Relaxed structures: Zr6ScGa2N3

In Zr6ScGa2N3, every N atom was replaced by C, O or P. Each began in the structure of Zr6ScGa2N3, and the atoms and the lattice relaxed within its symmetry.

Zr6ScGa2N3 (C2/m), relaxed in BEEF-vdW (VASP):
{"group": "C2/m", "cell": {"a": 5.635, "b": 9.718, "c": 7.618, "beta": 103.46}, "sites": [["Ga", "4g", 0, 0.334, 0], ["N", "2d", 0, 0.5, 0.5], ["N", "4h", 0, 0.1644, 0.5], ["Sc", "2a", 0, 0, 0], ["Zr", "4i", 0.23, 0, 0.6729], ["Zr", "8j", 0.2172, 0.3285, 0.6749]]}

Zr6ScGa2N3 (C2/m), relaxed in r2SCAN+D3(BJ)-ATM (our DFT code):
{"group": "C2/m", "cell": {"a": 5.596, "b": 9.653, "c": 7.562, "beta": 103.5}, "sites": [["Ga", "4g", 0, 0.3343, 0], ["N", "2d", 0, 0.5, 0.5], ["N", "4h", 0, 0.1644, 0.5], ["Sc", "2a", 0, 0, 0], ["Zr", "4i", 0.2306, 0, 0.6737], ["Zr", "8j", 0.2171, 0.3282, 0.6758]]}

Zr6ScGa2N3 (C2/m), relaxed in HISS (our DFT code):
{"group": "C2/m", "cell": {"a": 5.586, "b": 9.672, "c": 7.638, "beta": 103.89}, "sites": [["Ga", "4g", 0, 0.3325, 0], ["N", "2d", 0, 0.5, 0.5], ["N", "4h", 0, 0.1637, 0.5], ["Sc", "2a", 0, 0, 0], ["Zr", "4i", 0.2297, 0, 0.6711], ["Zr", "8j", 0.2198, 0.3302, 0.6713]]}

Zr6ScGa2C3 (C2/m), relaxed in PBEsol (our DFT code):
{"group": "C2/m", "cell": {"a": 5.683, "b": 9.804, "c": 7.525, "beta": 104.16}, "sites": [["C", "2d", 0, 0.5, 0.5], ["C", "4h", 0, 0.1659, 0.5], ["Ga", "4g", 0, 0.3366, 0], ["Sc", "2a", 0, 0, 0], ["Zr", "4i", 0.2326, 0, 0.6729], ["Zr", "8j", 0.2186, 0.3282, 0.6748]]}

Zr6ScGa2C3 (C2/m), relaxed in BEEF-vdW (VASP):
{"group": "C2/m", "cell": {"a": 5.749, "b": 9.916, "c": 7.624, "beta": 104.09}, "sites": [["C", "2d", 0, 0.5, 0.5], ["C", "4h", 0, 0.1659, 0.5], ["Ga", "4g", 0, 0.3364, 0], ["Sc", "2a", 0, 0, 0], ["Zr", "4i", 0.232, 0, 0.6718], ["Zr", "8j", 0.2181, 0.3282, 0.6736]]}

Zr6ScGa2C3 (C2/m), relaxed in r2SCAN+D3(BJ)-ATM (our DFT code):
{"group": "C2/m", "cell": {"a": 5.734, "b": 9.878, "c": 7.532, "beta": 104.12}, "sites": [["C", "2d", 0, 0.5, 0.5], ["C", "4h", 0, 0.1661, 0.5], ["Ga", "4g", 0, 0.3379, 0], ["Sc", "2a", 0, 0, 0], ["Zr", "4i", 0.2329, 0, 0.6733], ["Zr", "8j", 0.2178, 0.3277, 0.6756]]}

Zr6ScGa2C3 (C2/m), relaxed in HISS (our DFT code):
{"group": "C2/m", "cell": {"a": 5.741, "b": 9.848, "c": 7.571, "beta": 103.39}, "sites": [["C", "2d", 0, 0.5, 0.5], ["C", "4h", 0, 0.1659, 0.5], ["Ga", "4g", 0, 0.339, 0], ["Sc", "2a", 0, 0, 0], ["Zr", "4i", 0.2276, 0, 0.6706], ["Zr", "8j", 0.2144, 0.3283, 0.672]]}

Zr6ScGa2O3 (C2/m), relaxed in PBEsol (our DFT code):
{"group": "C2/m", "cell": {"a": 5.481, "b": 9.711, "c": 7.619, "beta": 106.08}, "sites": [["Ga", "4g", 0, 0.3272, 0], ["O", "2d", 0, 0.5, 0.5], ["O", "4h", 0, 0.1472, 0.5], ["Sc", "2a", 0, 0, 0], ["Zr", "4i", 0.2385, 0.5, 0.309], ["Zr", "8j", 0.2337, 0.328, 0.6719]]}

Zr6ScGa2O3 (C2/m), relaxed in BEEF-vdW (VASP):
{"group": "C2/m", "cell": {"a": 5.532, "b": 9.827, "c": 7.793, "beta": 106.19}, "sites": [["Ga", "4g", 0, 0.3273, 0], ["O", "2d", 0, 0.5, 0.5], ["O", "4h", 0, 0.1459, 0.5], ["Sc", "2a", 0, 0, 0], ["Zr", "4i", 0.2346, 0.5, 0.3059], ["Zr", "8j", 0.2365, 0.3276, 0.6742]]}

Zr6ScGa2O3 (C2/m), relaxed in r2SCAN+D3(BJ)-ATM (our DFT code):
{"group": "C2/m", "cell": {"a": 5.478, "b": 9.794, "c": 7.733, "beta": 107.1}, "sites": [["Ga", "4g", 0, 0.3245, 0], ["O", "2d", 0, 0.5, 0.5], ["O", "4h", 0, 0.1442, 0.5], ["Sc", "2a", 0, 0, 0], ["Zr", "4i", 0.2296, 0.5, 0.3042], ["Zr", "8j", 0.2388, 0.328, 0.6711]]}

Zr6ScGa2O3 (C2/m), relaxed in HISS (our DFT code):
{"group": "C2/m", "cell": {"a": 5.49, "b": 9.863, "c": 7.741, "beta": 106.97}, "sites": [["Ga", "4g", 0, 0.3159, 0], ["O", "2c", 0, 0, 0.5], ["O", "4h", 0, 0.3567, 0.5], ["Sc", "2a", 0, 0, 0], ["Zr", "4i", 0.0982, 0.5, 0.2998], ["Zr", "8j", 0.1045, 0.168, 0.3361]]}

Zr6ScGa2P3 (C2/m), unstable to distortion according to a learned potential, relaxed in PBEsol (our DFT code):
{"group": "C2/m", "cell": {"a": 6.108, "b": 10.557, "c": 7.616, "beta": 105.29}, "sites": [["Ga", "4g", 0, 0.3279, 0], ["P", "2d", 0, 0.5, 0.5], ["P", "4h", 0, 0.1603, 0.5], ["Sc", "2a", 0, 0, 0], ["Zr", "4i", 0.2466, 0.5, 0.2891], ["Zr", "8j", 0.2253, 0.326, 0.7028]]}

Zr6ScGa2P3 (C2/m), unstable to distortion according to a learned potential, relaxed in BEEF-vdW (VASP):
{"group": "C2/m", "cell": {"a": 6.166, "b": 10.661, "c": 7.75, "beta": 105.15}, "sites": [["Ga", "4g", 0, 0.3281, 0], ["P", "2d", 0, 0.5, 0.5], ["P", "4h", 0, 0.1607, 0.5], ["Sc", "2a", 0, 0, 0], ["Zr", "4i", 0.2479, 0.5, 0.2907], ["Zr", "8j", 0.2251, 0.3262, 0.7015]]}

Zr6ScGa2P3 (C2/m), unstable to distortion according to a learned potential, relaxed in r2SCAN+D3(BJ)-ATM (our DFT code):
{"group": "C2/m", "cell": {"a": 6.156, "b": 10.633, "c": 7.645, "beta": 105.33}, "sites": [["Ga", "4g", 0, 0.3276, 0], ["P", "2d", 0, 0.5, 0.5], ["P", "4h", 0, 0.1607, 0.5], ["Sc", "2a", 0, 0, 0], ["Zr", "4i", 0.2458, 0.5, 0.2876], ["Zr", "8j", 0.2256, 0.326, 0.7037]]}

Zr6ScGa2P3 (C2/m), unstable to distortion according to a learned potential, relaxed in HSE06 (our DFT code):
{"group": "C2/m", "cell": {"a": 6.125, "b": 10.606, "c": 7.759, "beta": 105.16}, "sites": [["Ga", "4g", 0, 0.3256, 0], ["P", "2d", 0, 0.5, 0.5], ["P", "4h", 0, 0.1602, 0.5], ["Sc", "2a", 0, 0, 0], ["Zr", "4i", 0.2471, 0.5, 0.2912], ["Zr", "8j", 0.2246, 0.3263, 0.6994]]}

Zr6ScGa2P3 (C2/m), unstable to distortion according to a learned potential, relaxed in HISS (our DFT code):
{"group": "C2/m", "cell": {"a": 6.104, "b": 10.586, "c": 7.783, "beta": 105.17}, "sites": [["Ga", "4g", 0, 0.3251, 0], ["P", "2d", 0, 0.5, 0.5], ["P", "4h", 0, 0.1603, 0.5], ["Sc", "2a", 0, 0, 0], ["Zr", "4i", 0.2479, 0.5, 0.2916], ["Zr", "8j", 0.2248, 0.3267, 0.6988]]}
